Relaxed structures: SiC

Biaxial strain was applied to SiC in the (11-20) plane. Positive strain is tensile. The atoms and the rest of the lattice relaxed, so that the only stress is the imposed one.

SiC (R3m), relaxed in vdW-DF-C09 (SIESTA):
{"group": "R3m", "cell": {"a": 3.1, "c": 38.046}, "sites": [["C", "3a", 0, 0, 0.05], ["C", "3a", 0, 0, 0.1834], ["C", "3a", 0, 0, 0.3168], ["C", "3a", 0, 0, 0.5835], ["C", "3a", 0, 0, 0.7835], ["Si", "3a", 0, 0, 0], ["Si", "3a", 0, 0, 0.1334], ["Si", "3a", 0, 0, 0.2668], ["Si", "3a", 0, 0, 0.5334], ["Si", "3a", 0, 0, 0.7334]]}

SiC (R3m), -0.8% biaxial strain in the (11-20) plane, relaxed in HSE06 (our DFT code):
{"group": "Cm", "cell": {"a": 5.281, "b": 3.082, "c": 12.591, "beta": 98.04}, "sites": [["C", "2a", 0.0494, 0, 0.1501], ["C", "2a", 0.0858, 0.5, 0.7508], ["C", "2a", 0.1835, 0, 0.5502], ["C", "2a", 0.2815, 0.5, 0.3507], ["C", "2a", 0.3176, 0, 0.9504], ["Si", "2a", 0.0345, 0.5, 0.6001], ["Si", "2a", 0.1323, 0, 0.4], ["Si", "2a", 0.2318, 0.5, 0.2], ["Si", "2a", 0.268, 0, 0.8001], ["Si", "2a", 0.4998, 0.5, 0.9999]]}

SiC (R3m), -0.8% biaxial strain in the (11-20) plane, relaxed in PBEsol (our DFT code):
{"group": "Cm", "cell": {"a": 5.29, "b": 3.088, "c": 12.614, "beta": 98.03}, "sites": [["C", "2a", 0.0494, 0, 0.1501], ["C", "2a", 0.086, 0.5, 0.7508], ["C", "2a", 0.1835, 0, 0.5502], ["C", "2a", 0.2814, 0.5, 0.3507], ["C", "2a", 0.3176, 0, 0.9504], ["Si", "2a", 0.0346, 0.5, 0.6001], ["Si", "2a", 0.1323, 0, 0.4], ["Si", "2a", 0.2317, 0.5, 0.2], ["Si", "2a", 0.268, 0, 0.8001], ["Si", "2a", 0.4998, 0.5, 0.9999]]}

SiC (R3m), -0.8% biaxial strain in the (11-20) plane, relaxed in r2SCAN (our DFT code):
{"group": "Cm", "cell": {"a": 5.289, "b": 3.086, "c": 12.615, "beta": 98.03}, "sites": [["C", "2a", 0.0494, 0, 0.1501], ["C", "2a", 0.0858, 0.5, 0.7508], ["C", "2a", 0.1835, 0, 0.5502], ["C", "2a", 0.2815, 0.5, 0.3507], ["C", "2a", 0.3176, 0, 0.9504], ["Si", "2a", 0.0345, 0.5, 0.6001], ["Si", "2a", 0.1323, 0, 0.4], ["Si", "2a", 0.2318, 0.5, 0.2], ["Si", "2a", 0.268, 0, 0.8002], ["Si", "2a", 0.4998, 0.5, 0.9999]]}

SiC (R3m), -0.8% biaxial strain in the (11-20) plane, relaxed in r2SCAN+D3(BJ) (our DFT code):
{"group": "Cm", "cell": {"a": 5.272, "b": 3.076, "c": 12.573, "beta": 98.03}, "sites": [["C", "2a", 0.0494, 0, 0.1501], ["C", "2a", 0.0858, 0.5, 0.7508], ["C", "2a", 0.1835, 0, 0.5502], ["C", "2a", 0.2815, 0.5, 0.3507], ["C", "2a", 0.3176, 0, 0.9504], ["Si", "2a", 0.0345, 0.5, 0.6001], ["Si", "2a", 0.1323, 0, 0.4], ["Si", "2a", 0.2318, 0.5, 0.2], ["Si", "2a", 0.268, 0, 0.8001], ["Si", "2a", 0.4998, 0.5, 0.9999]]}

SiC (R3m), -0.8% biaxial strain in the (11-20) plane, relaxed in vdW-DF-C09 (SIESTA):
{"group": "Cm", "cell": {"a": 5.327, "b": 3.109, "c": 12.705, "beta": 98.03}, "sites": [["C", "2a", 0.0494, 0, 0.1501], ["C", "2a", 0.0859, 0.5, 0.7507], ["C", "2a", 0.1834, 0, 0.5502], ["C", "2a", 0.2814, 0.5, 0.3506], ["C", "2a", 0.3177, 0, 0.9504], ["Si", "2a", 0.0345, 0.5, 0.6001], ["Si", "2a", 0.1323, 0, 0.4001], ["Si", "2a", 0.2317, 0.5, 0.2], ["Si", "2a", 0.268, 0, 0.8002], ["Si", "2a", 0.4998, 0.5, 0.9999]]}

SiC (R3m), +0.8% biaxial strain in the (11-20) plane, relaxed in HSE06 (our DFT code):
{"group": "Cm", "cell": {"a": 5.366, "b": 3.066, "c": 12.794, "beta": 98.04}, "sites": [["C", "2a", 0.0505, 0, 0.1499], ["C", "2a", 0.0816, 0.5, 0.7506], ["C", "2a", 0.1833, 0, 0.55], ["C", "2a", 0.2853, 0.5, 0.3505], ["C", "2a", 0.316, 0, 0.9502], ["Si", "2a", 0.0002, 0, 0.0001], ["Si", "2a", 0.0325, 0.5, 0.6003], ["Si", "2a", 0.1343, 0, 0.4002], ["Si", "2a", 0.2347, 0.5, 0.2002], ["Si", "2a", 0.2657, 0, 0.8003]]}

SiC (R3m), +0.8% biaxial strain in the (11-20) plane, relaxed in PBEsol (our DFT code):
{"group": "Cm", "cell": {"a": 5.375, "b": 3.07, "c": 12.818, "beta": 98.03}, "sites": [["C", "2a", 0.0505, 0, 0.1499], ["C", "2a", 0.0815, 0.5, 0.7505], ["C", "2a", 0.1833, 0, 0.55], ["C", "2a", 0.2854, 0.5, 0.3504], ["C", "2a", 0.316, 0, 0.9502], ["Si", "2a", 0.0002, 0, 0.0001], ["Si", "2a", 0.0324, 0.5, 0.6003], ["Si", "2a", 0.1343, 0, 0.4002], ["Si", "2a", 0.2348, 0.5, 0.2002], ["Si", "2a", 0.2657, 0, 0.8004]]}

SiC (R3m), +0.8% biaxial strain in the (11-20) plane, relaxed in r2SCAN (our DFT code):
{"group": "Cm", "cell": {"a": 5.374, "b": 3.071, "c": 12.818, "beta": 98.03}, "sites": [["C", "2a", 0.0505, 0, 0.1499], ["C", "2a", 0.0816, 0.5, 0.7506], ["C", "2a", 0.1833, 0, 0.55], ["C", "2a", 0.2852, 0.5, 0.3505], ["C", "2a", 0.3161, 0, 0.9502], ["Si", "2a", 0.0001, 0, 0.0001], ["Si", "2a", 0.0325, 0.5, 0.6003], ["Si", "2a", 0.1343, 0, 0.4002], ["Si", "2a", 0.2347, 0.5, 0.2002], ["Si", "2a", 0.2657, 0, 0.8004]]}

SiC (R3m), +0.8% biaxial strain in the (11-20) plane, relaxed in r2SCAN+D3(BJ) (our DFT code):
{"group": "Cm", "cell": {"a": 5.357, "b": 3.061, "c": 12.776, "beta": 98.03}, "sites": [["C", "2a", 0.0505, 0, 0.1499], ["C", "2a", 0.0816, 0.5, 0.7506], ["C", "2a", 0.1833, 0, 0.55], ["C", "2a", 0.2853, 0.5, 0.3505], ["C", "2a", 0.316, 0, 0.9502], ["Si", "2a", 0.0001, 0, 0.0001], ["Si", "2a", 0.0325, 0.5, 0.6003], ["Si", "2a", 0.1343, 0, 0.4002], ["Si", "2a", 0.2347, 0.5, 0.2002], ["Si", "2a", 0.2657, 0, 0.8004]]}

SiC (R3m), +0.8% biaxial strain in the (11-20) plane, relaxed in vdW-DF-C09 (SIESTA):
{"group": "Cm", "cell": {"a": 5.413, "b": 3.092, "c": 12.91, "beta": 98.03}, "sites": [["C", "2a", 0.0505, 0, 0.1499], ["C", "2a", 0.0815, 0.5, 0.7505], ["C", "2a", 0.1833, 0, 0.55], ["C", "2a", 0.2854, 0.5, 0.3504], ["C", "2a", 0.316, 0, 0.9502], ["Si", "2a", 0.0002, 0, 0.0002], ["Si", "2a", 0.0325, 0.5, 0.6003], ["Si", "2a", 0.1343, 0, 0.4003], ["Si", "2a", 0.2348, 0.5, 0.2002], ["Si", "2a", 0.2657, 0, 0.8004]]}

SiC (R3m), +1.6% biaxial strain in the (11-20) plane, relaxed in HSE06 (our DFT code):
{"group": "Cm", "cell": {"a": 5.408, "b": 3.059, "c": 12.896, "beta": 98.04}, "sites": [["C", "2a", 0.0509, 0, 0.1499], ["C", "2a", 0.0799, 0.5, 0.7505], ["C", "2a", 0.1833, 0, 0.5499], ["C", "2a", 0.2869, 0.5, 0.3504], ["C", "2a", 0.3154, 0, 0.9501], ["Si", "2a", 0.0003, 0, 0.0002], ["Si", "2a", 0.0317, 0.5, 0.6004], ["Si", "2a", 0.1351, 0, 0.4003], ["Si", "2a", 0.2359, 0.5, 0.2003], ["Si", "2a", 0.2648, 0, 0.8004]]}

SiC (R3m), +1.6% biaxial strain in the (11-20) plane, relaxed in PBEsol (our DFT code):
{"group": "Cm", "cell": {"a": 5.417, "b": 3.063, "c": 12.92, "beta": 98.03}, "sites": [["C", "2a", 0.0509, 0, 0.1498], ["C", "2a", 0.0797, 0.5, 0.7504], ["C", "2a", 0.1833, 0, 0.5499], ["C", "2a", 0.287, 0.5, 0.3504], ["C", "2a", 0.3153, 0, 0.9501], ["Si", "2a", 0.0003, 0, 0.0002], ["Si", "2a", 0.0316, 0.5, 0.6004], ["Si", "2a", 0.1351, 0, 0.4003], ["Si", "2a", 0.236, 0.5, 0.2003], ["Si", "2a", 0.2647, 0, 0.8005]]}

SiC (R3m), +1.6% biaxial strain in the (11-20) plane, relaxed in r2SCAN (our DFT code):
{"group": "Cm", "cell": {"a": 5.417, "b": 3.065, "c": 12.92, "beta": 98.03}, "sites": [["C", "2a", 0.0509, 0, 0.1498], ["C", "2a", 0.08, 0.5, 0.7505], ["C", "2a", 0.1833, 0, 0.5499], ["C", "2a", 0.2867, 0.5, 0.3504], ["C", "2a", 0.3155, 0, 0.9501], ["Si", "2a", 0.0002, 0, 0.0002], ["Si", "2a", 0.0318, 0.5, 0.6004], ["Si", "2a", 0.1351, 0, 0.4003], ["Si", "2a", 0.2358, 0.5, 0.2002], ["Si", "2a", 0.2648, 0, 0.8004]]}

SiC (R3m), +1.6% biaxial strain in the (11-20) plane, relaxed in r2SCAN+D3(BJ) (our DFT code):
{"group": "Cm", "cell": {"a": 5.399, "b": 3.055, "c": 12.878, "beta": 98.03}, "sites": [["C", "2a", 0.0509, 0, 0.1498], ["C", "2a", 0.0799, 0.5, 0.7505], ["C", "2a", 0.1833, 0, 0.5499], ["C", "2a", 0.2868, 0.5, 0.3504], ["C", "2a", 0.3154, 0, 0.9501], ["Si", "2a", 0.0003, 0, 0.0002], ["Si", "2a", 0.0318, 0.5, 0.6004], ["Si", "2a", 0.1351, 0, 0.4003], ["Si", "2a", 0.2359, 0.5, 0.2003], ["Si", "2a", 0.2648, 0, 0.8005]]}

SiC (R3m), +1.6% biaxial strain in the (11-20) plane, relaxed in vdW-DF-C09 (SIESTA):
{"group": "Cm", "cell": {"a": 5.456, "b": 3.086, "c": 13.013, "beta": 98.03}, "sites": [["C", "2a", 0.0508, 0, 0.1498], ["C", "2a", 0.0798, 0.5, 0.7504], ["C", "2a", 0.1834, 0, 0.5499], ["C", "2a", 0.287, 0.5, 0.3503], ["C", "2a", 0.3153, 0, 0.9501], ["Si", "2a", 0.0003, 0, 0.0003], ["Si", "2a", 0.0318, 0.5, 0.6004], ["Si", "2a", 0.1351, 0, 0.4004], ["Si", "2a", 0.2359, 0.5, 0.2003], ["Si", "2a", 0.2648, 0, 0.8005]]}

SiC (R3m), +1.6% biaxial strain in the (11-20) plane, other dimensions held, relaxed in HSE06 (our DFT code):
{"group": "Cm", "cell": {"a": 5.408, "b": 3.073, "c": 12.896, "beta": 98.04}, "sites": [["C", "2a", 0.0507, 0, 0.1499], ["C", "2a", 0.0807, 0.5, 0.7505], ["C", "2a", 0.1833, 0, 0.55], ["C", "2a", 0.2861, 0.5, 0.3504], ["C", "2a", 0.3157, 0, 0.9501], ["Si", "2a", 0.0002, 0, 0.0002], ["Si", "2a", 0.0321, 0.5, 0.6003], ["Si", "2a", 0.1347, 0, 0.4003], ["Si", "2a", 0.2353, 0.5, 0.2002], ["Si", "2a", 0.2652, 0, 0.8004]]}

SiC (R3m), +1.6% biaxial strain in the (11-20) plane, other dimensions held, relaxed in PBEsol (our DFT code):
{"group": "Cm", "cell": {"a": 5.417, "b": 3.079, "c": 12.92, "beta": 98.03}, "sites": [["C", "2a", 0.0507, 0, 0.1499], ["C", "2a", 0.0806, 0.5, 0.7505], ["C", "2a", 0.1833, 0, 0.55], ["C", "2a", 0.2862, 0.5, 0.3504], ["C", "2a", 0.3157, 0, 0.9501], ["Si", "2a", 0.0002, 0, 0.0002], ["Si", "2a", 0.0321, 0.5, 0.6003], ["Si", "2a", 0.1347, 0, 0.4003], ["Si", "2a", 0.2354, 0.5, 0.2002], ["Si", "2a", 0.2652, 0, 0.8004]]}

SiC (R3m), +1.6% biaxial strain in the (11-20) plane, other dimensions held, relaxed in r2SCAN (our DFT code):
{"group": "Cm", "cell": {"a": 5.417, "b": 3.078, "c": 12.92, "beta": 98.03}, "sites": [["C", "2a", 0.0507, 0, 0.1499], ["C", "2a", 0.0808, 0.5, 0.7505], ["C", "2a", 0.1833, 0, 0.55], ["C", "2a", 0.286, 0.5, 0.3504], ["C", "2a", 0.3157, 0, 0.9502], ["Si", "2a", 0.0002, 0, 0.0001], ["Si", "2a", 0.0322, 0.5, 0.6003], ["Si", "2a", 0.1347, 0, 0.4003], ["Si", "2a", 0.2352, 0.5, 0.2002], ["Si", "2a", 0.2652, 0, 0.8004]]}

SiC (R3m), +1.6% biaxial strain in the (11-20) plane, other dimensions held, relaxed in r2SCAN+D3(BJ) (our DFT code):
{"group": "Cm", "cell": {"a": 5.399, "b": 3.068, "c": 12.878, "beta": 98.03}, "sites": [["C", "2a", 0.0507, 0, 0.1499], ["C", "2a", 0.0807, 0.5, 0.7505], ["C", "2a", 0.1833, 0, 0.55], ["C", "2a", 0.2861, 0.5, 0.3504], ["C", "2a", 0.3157, 0, 0.9501], ["Si", "2a", 0.0002, 0, 0.0001], ["Si", "2a", 0.0321, 0.5, 0.6003], ["Si", "2a", 0.1347, 0, 0.4003], ["Si", "2a", 0.2353, 0.5, 0.2002], ["Si", "2a", 0.2652, 0, 0.8004]]}

SiC (R3m), +1.6% biaxial strain in the (11-20) plane, other dimensions held, relaxed in vdW-DF-C09 (SIESTA):
{"group": "Cm", "cell": {"a": 5.456, "b": 3.1, "c": 13.013, "beta": 98.03}, "sites": [["C", "2a", 0.0506, 0, 0.1498], ["C", "2a", 0.0806, 0.5, 0.7505], ["C", "2a", 0.1834, 0, 0.5499], ["C", "2a", 0.2862, 0.5, 0.3504], ["C", "2a", 0.3156, 0, 0.9501], ["Si", "2a", 0.0002, 0, 0.0002], ["Si", "2a", 0.0322, 0.5, 0.6003], ["Si", "2a", 0.1347, 0, 0.4003], ["Si", "2a", 0.2353, 0.5, 0.2002], ["Si", "2a", 0.2653, 0, 0.8005]]}
